Relaxed structures: Cs4Na2Li2TeSe3

Hydrostatic pressure was applied to Cs4Na2Li2TeSe3. The atoms and the lattice relaxed at each pressure.

Cs4Na2Li2TeSe3 (Fmm2), relaxed in HSE06 (our DFT code):
{"group": "Fmm2", "cell": {"a": 9.893, "b": 9.987, "c": 16.28}, "sites": [["Cs", "4a", 0, 0, 0.0826], ["Cs", "4a", 0, 0, 0.5822], ["Cs", "8b", 0.25, 0.25, 0.4234], ["Li", "8d", 0.24, 0, 0.2491], ["Na", "8c", 0, 0.2429, 0.2464], ["Se", "4a", 0, 0, 0.3382], ["Se", "8b", 0.25, 0.25, 0.1577], ["Te", "4a", 0, 0, 0.8439]]}

Cs4Na2Li2TeSe3 (Fmm2), relaxed in MS-PBEl (VASP):
{"group": "Fmm2", "cell": {"a": 10.009, "b": 10.128, "c": 16.614}, "sites": [["Cs", "4a", 0, 0, 0.0833], ["Cs", "4a", 0, 0, 0.5839], ["Cs", "8b", 0.25, 0.25, 0.4225], ["Li", "8d", 0.2386, 0, 0.2489], ["Na", "8c", 0, 0.2438, 0.2464], ["Se", "4a", 0, 0, 0.336], ["Se", "8b", 0.25, 0.25, 0.1587], ["Te", "4a", 0, 0, 0.8437]]}

Cs4Na2Li2TeSe3 (Fmm2), relaxed in B3LYP (our DFT code):
{"group": "Fmm2", "cell": {"a": 10.012, "b": 10.15, "c": 16.682}, "sites": [["Cs", "4a", 0, 0, 0.0831], ["Cs", "4a", 0, 0, 0.584], ["Cs", "8b", 0.25, 0.25, 0.4228], ["Li", "8d", 0.2379, 0, 0.2499], ["Na", "8c", 0, 0.2437, 0.2461], ["Se", "4a", 0, 0, 0.3353], ["Se", "8b", 0.25, 0.25, 0.1583], ["Te", "4a", 0, 0, 0.8435]]}

Cs4Na2Li2TeSe3 (Fmm2), relaxed in WC (SIESTA):
{"group": "Fmm2", "cell": {"a": 9.806, "b": 9.87, "c": 16.088}, "sites": [["Cs", "4a", 0, 0, 0.0822], ["Cs", "4a", 0, 0, 0.5815], ["Cs", "8b", 0.25, 0.25, 0.4237], ["Li", "8d", 0.2416, 0, 0.2485], ["Na", "8c", 0, 0.2424, 0.2467], ["Se", "4a", 0, 0, 0.3417], ["Se", "8b", 0.25, 0.25, 0.1557], ["Te", "4a", 0, 0, 0.8455]]}

Cs4Na2Li2TeSe3 (Fmm2), at 1.5 GPa, relaxed in HSE06 (our DFT code):
{"group": "Fmm2", "cell": {"a": 9.689, "b": 9.754, "c": 15.866}, "sites": [["Cs", "4a", 0, 0, 0.0807], ["Cs", "4a", 0, 0, 0.5786], ["Cs", "8b", 0.25, 0.25, 0.426], ["Li", "8d", 0.2416, 0, 0.2486], ["Na", "8c", 0, 0.242, 0.2465], ["Se", "4a", 0, 0, 0.3411], ["Se", "8b", 0.25, 0.25, 0.1568], ["Te", "4a", 0, 0, 0.8439]]}

Cs4Na2Li2TeSe3 (Fmm2), at 1.5 GPa, relaxed in PBEsol (our DFT code):
{"group": "Fmm2", "cell": {"a": 9.557, "b": 9.607, "c": 15.701}, "sites": [["Cs", "4a", 0, 0, 0.0793], ["Cs", "4a", 0, 0, 0.5774], ["Cs", "8b", 0.25, 0.25, 0.4273], ["Li", "8d", 0.2423, 0, 0.2482], ["Na", "8c", 0, 0.2413, 0.2465], ["Se", "4a", 0, 0, 0.3437], ["Se", "8b", 0.25, 0.25, 0.1554], ["Te", "4a", 0, 0, 0.8447]]}

Cs4Na2Li2TeSe3 (Fmm2), at 1.5 GPa, relaxed in r2SCAN (our DFT code):
{"group": "Fmm2", "cell": {"a": 9.681, "b": 9.738, "c": 15.897}, "sites": [["Cs", "4a", 0, 0, 0.0797], ["Cs", "4a", 0, 0, 0.5769], ["Cs", "8b", 0.25, 0.25, 0.4275], ["Li", "8d", 0.2419, 0, 0.2485], ["Na", "8c", 0, 0.2417, 0.2463], ["Se", "4a", 0, 0, 0.3411], ["Se", "8b", 0.25, 0.25, 0.1571], ["Te", "4a", 0, 0, 0.8434]]}

Cs4Na2Li2TeSe3 (Fmm2), at 1.5 GPa, relaxed in MS-PBEl (VASP):
{"group": "Fmm2", "cell": {"a": 9.807, "b": 9.874, "c": 16.083}, "sites": [["Cs", "4a", 0, 0, 0.081], ["Cs", "4a", 0, 0, 0.5794], ["Cs", "8b", 0.25, 0.25, 0.4257], ["Li", "8d", 0.2392, 0, 0.2479], ["Na", "8c", 0, 0.243, 0.2467], ["Se", "4a", 0, 0, 0.3397], ["Se", "8b", 0.25, 0.25, 0.1576], ["Te", "4a", 0, 0, 0.844]]}

Cs4Na2Li2TeSe3 (Fmm2), at 1.5 GPa, relaxed in WC (SIESTA):
{"group": "Fmm2", "cell": {"a": 9.604, "b": 9.65, "c": 15.723}, "sites": [["Cs", "4a", 0, 0, 0.0804], ["Cs", "4a", 0, 0, 0.5785], ["Cs", "8b", 0.25, 0.25, 0.4261], ["Li", "8d", 0.2424, 0, 0.2481], ["Na", "8c", 0, 0.2418, 0.2466], ["Se", "4a", 0, 0, 0.3441], ["Se", "8b", 0.25, 0.25, 0.1548], ["Te", "4a", 0, 0, 0.8455]]}

Cs4Na2Li2TeSe3 (Fmm2), at 3 GPa, relaxed in HSE06 (our DFT code):
{"group": "Fmm2", "cell": {"a": 9.522, "b": 9.569, "c": 15.603}, "sites": [["Cs", "4a", 0, 0, 0.0792], ["Cs", "4a", 0, 0, 0.5768], ["Cs", "8b", 0.25, 0.25, 0.4277], ["Li", "8d", 0.2421, 0, 0.2482], ["Na", "8c", 0, 0.2412, 0.2465], ["Se", "4a", 0, 0, 0.3428], ["Se", "8b", 0.25, 0.25, 0.1564], ["Te", "4a", 0, 0, 0.8437]]}

Cs4Na2Li2TeSe3 (Fmm2), at 3 GPa, relaxed in PBEsol (our DFT code):
{"group": "Fmm2", "cell": {"a": 9.389, "b": 9.424, "c": 15.478}, "sites": [["Cs", "4a", 0, 0, 0.0777], ["Cs", "4a", 0, 0, 0.5758], ["Cs", "8b", 0.25, 0.25, 0.429], ["Li", "8d", 0.2426, 0, 0.2479], ["Na", "8c", 0, 0.2406, 0.2465], ["Se", "4a", 0, 0, 0.3451], ["Se", "8b", 0.25, 0.25, 0.155], ["Te", "4a", 0, 0, 0.8445]]}

Cs4Na2Li2TeSe3 (Fmm2), at 3 GPa, relaxed in r2SCAN (our DFT code):
{"group": "Fmm2", "cell": {"a": 9.514, "b": 9.553, "c": 15.658}, "sites": [["Cs", "4a", 0, 0, 0.0782], ["Cs", "4a", 0, 0, 0.5753], ["Cs", "8b", 0.25, 0.25, 0.4291], ["Li", "8d", 0.2423, 0, 0.2482], ["Na", "8c", 0, 0.241, 0.2463], ["Se", "4a", 0, 0, 0.3426], ["Se", "8b", 0.25, 0.25, 0.1568], ["Te", "4a", 0, 0, 0.8431]]}

Cs4Na2Li2TeSe3 (Fmm2), at 3 GPa, relaxed in MS-PBEl (VASP):
{"group": "Fmm2", "cell": {"a": 9.621, "b": 9.673, "c": 15.787}, "sites": [["Cs", "4a", 0, 0, 0.0794], ["Cs", "4a", 0, 0, 0.577], ["Cs", "8b", 0.25, 0.25, 0.4273], ["Li", "8d", 0.2424, 0, 0.2476], ["Na", "8c", 0, 0.2411, 0.2472], ["Se", "4a", 0, 0, 0.342], ["Se", "8b", 0.25, 0.25, 0.157], ["Te", "4a", 0, 0, 0.8436]]}

Cs4Na2Li2TeSe3 (Fmm2), at 3 GPa, relaxed in WC (SIESTA):
{"group": "Fmm2", "cell": {"a": 9.437, "b": 9.473, "c": 15.486}, "sites": [["Cs", "4a", 0, 0, 0.0788], ["Cs", "4a", 0, 0, 0.5769], ["Cs", "8b", 0.25, 0.25, 0.4277], ["Li", "8d", 0.2426, 0, 0.248], ["Na", "8c", 0, 0.241, 0.2466], ["Se", "4a", 0, 0, 0.3455], ["Se", "8b", 0.25, 0.25, 0.1545], ["Te", "4a", 0, 0, 0.8452]]}

Cs4Na2Li2TeSe3 (Fmm2), at 4.5 GPa, relaxed in HSE06 (our DFT code):
{"group": "Fmm2", "cell": {"a": 9.381, "b": 9.414, "c": 15.41}, "sites": [["Cs", "4a", 0, 0, 0.0779], ["Cs", "4a", 0, 0, 0.5756], ["Cs", "8b", 0.25, 0.25, 0.429], ["Li", "8d", 0.2423, 0, 0.248], ["Na", "8c", 0, 0.2406, 0.2464], ["Se", "4a", 0, 0, 0.344], ["Se", "8b", 0.25, 0.25, 0.1561], ["Te", "4a", 0, 0, 0.8435]]}

Cs4Na2Li2TeSe3 (Fmm2), at 4.5 GPa, relaxed in PBEsol (our DFT code):
{"group": "Fmm2", "cell": {"a": 9.247, "b": 9.27, "c": 15.313}, "sites": [["Cs", "4a", 0, 0, 0.0763], ["Cs", "4a", 0, 0, 0.5746], ["Cs", "8b", 0.25, 0.25, 0.4304], ["Li", "8d", 0.2426, 0, 0.2477], ["Na", "8c", 0, 0.2399, 0.2464], ["Se", "4a", 0, 0, 0.3462], ["Se", "8b", 0.25, 0.25, 0.1548], ["Te", "4a", 0, 0, 0.8442]]}

Cs4Na2Li2TeSe3 (Fmm2), at 4.5 GPa, relaxed in r2SCAN (our DFT code):
{"group": "Fmm2", "cell": {"a": 9.374, "b": 9.399, "c": 15.478}, "sites": [["Cs", "4a", 0, 0, 0.0769], ["Cs", "4a", 0, 0, 0.5743], ["Cs", "8b", 0.25, 0.25, 0.4304], ["Li", "8d", 0.2424, 0, 0.248], ["Na", "8c", 0, 0.2404, 0.2463], ["Se", "4a", 0, 0, 0.3436], ["Se", "8b", 0.25, 0.25, 0.1566], ["Te", "4a", 0, 0, 0.8429]]}

Cs4Na2Li2TeSe3 (Fmm2), at 4.5 GPa, relaxed in MS-PBEl (VASP):
{"group": "Fmm2", "cell": {"a": 9.467, "b": 9.504, "c": 15.591}, "sites": [["Cs", "4a", 0, 0, 0.0787], ["Cs", "4a", 0, 0, 0.5753], ["Cs", "8b", 0.25, 0.25, 0.4289], ["Li", "8d", 0.2432, 0, 0.2473], ["Na", "8c", 0, 0.2421, 0.2467], ["Se", "4a", 0, 0, 0.3428], ["Se", "8b", 0.25, 0.25, 0.1566], ["Te", "4a", 0, 0, 0.8441]]}

Cs4Na2Li2TeSe3 (Fmm2), at 4.5 GPa, relaxed in WC (SIESTA):
{"group": "Fmm2", "cell": {"a": 9.296, "b": 9.321, "c": 15.32}, "sites": [["Cs", "4a", 0, 0, 0.0775], ["Cs", "4a", 0, 0, 0.5757], ["Cs", "8b", 0.25, 0.25, 0.4291], ["Li", "8d", 0.2425, 0, 0.2478], ["Na", "8c", 0, 0.2403, 0.2465], ["Se", "4a", 0, 0, 0.3466], ["Se", "8b", 0.25, 0.25, 0.1542], ["Te", "4a", 0, 0, 0.8449]]}

Cs4Na2Li2TeSe3 (Fmm2), at 6 GPa, relaxed in HSE06 (our DFT code):
{"group": "Fmm2", "cell": {"a": 9.258, "b": 9.28, "c": 15.258}, "sites": [["Cs", "4a", 0, 0, 0.0768], ["Cs", "4a", 0, 0, 0.5748], ["Cs", "8b", 0.25, 0.25, 0.43], ["Li", "8d", 0.2424, 0, 0.2478], ["Na", "8c", 0, 0.24, 0.2464], ["Se", "4a", 0, 0, 0.3449], ["Se", "8b", 0.25, 0.25, 0.1559], ["Te", "4a", 0, 0, 0.8432]]}

Cs4Na2Li2TeSe3 (Fmm2), at 6 GPa, relaxed in PBEsol (our DFT code):
{"group": "Fmm2", "cell": {"a": 9.124, "b": 9.136, "c": 15.183}, "sites": [["Cs", "4a", 0, 0, 0.075], ["Cs", "4a", 0, 0, 0.5738], ["Cs", "8b", 0.25, 0.25, 0.4315], ["Li", "8d", 0.2426, 0, 0.2476], ["Na", "8c", 0, 0.2392, 0.2464], ["Se", "4a", 0, 0, 0.3471], ["Se", "8b", 0.25, 0.25, 0.1546], ["Te", "4a", 0, 0, 0.8439]]}

Cs4Na2Li2TeSe3 (Fmm2), at 6 GPa, relaxed in r2SCAN (our DFT code):
{"group": "Fmm2", "cell": {"a": 9.253, "b": 9.265, "c": 15.333}, "sites": [["Cs", "4a", 0, 0, 0.0758], ["Cs", "4a", 0, 0, 0.5735], ["Cs", "8b", 0.25, 0.25, 0.4314], ["Li", "8d", 0.2424, 0, 0.2478], ["Na", "8c", 0, 0.2398, 0.2462], ["Se", "4a", 0, 0, 0.3445], ["Se", "8b", 0.25, 0.25, 0.1565], ["Te", "4a", 0, 0, 0.8426]]}

Cs4Na2Li2TeSe3 (Fmm2), at 6 GPa, relaxed in B3LYP (our DFT code):
{"group": "Fmm2", "cell": {"a": 9.362, "b": 9.401, "c": 15.455}, "sites": [["Cs", "4a", 0, 0, 0.0774], ["Cs", "4a", 0, 0, 0.5748], ["Cs", "8b", 0.25, 0.25, 0.4297], ["Li", "8d", 0.2424, 0, 0.2481], ["Na", "8c", 0, 0.2407, 0.2464], ["Se", "4a", 0, 0, 0.3433], ["Se", "8b", 0.25, 0.25, 0.1566], ["Te", "4a", 0, 0, 0.8429]]}

Cs4Na2Li2TeSe3 (Fmm2), at 6 GPa, relaxed in WC (SIESTA):
{"group": "Fmm2", "cell": {"a": 9.173, "b": 9.189, "c": 15.188}, "sites": [["Cs", "4a", 0, 0, 0.0762], ["Cs", "4a", 0, 0, 0.5749], ["Cs", "8b", 0.25, 0.25, 0.4302], ["Li", "8d", 0.2426, 0, 0.2477], ["Na", "8c", 0, 0.2396, 0.2465], ["Se", "4a", 0, 0, 0.3475], ["Se", "8b", 0.25, 0.25, 0.1541], ["Te", "4a", 0, 0, 0.8445]]}
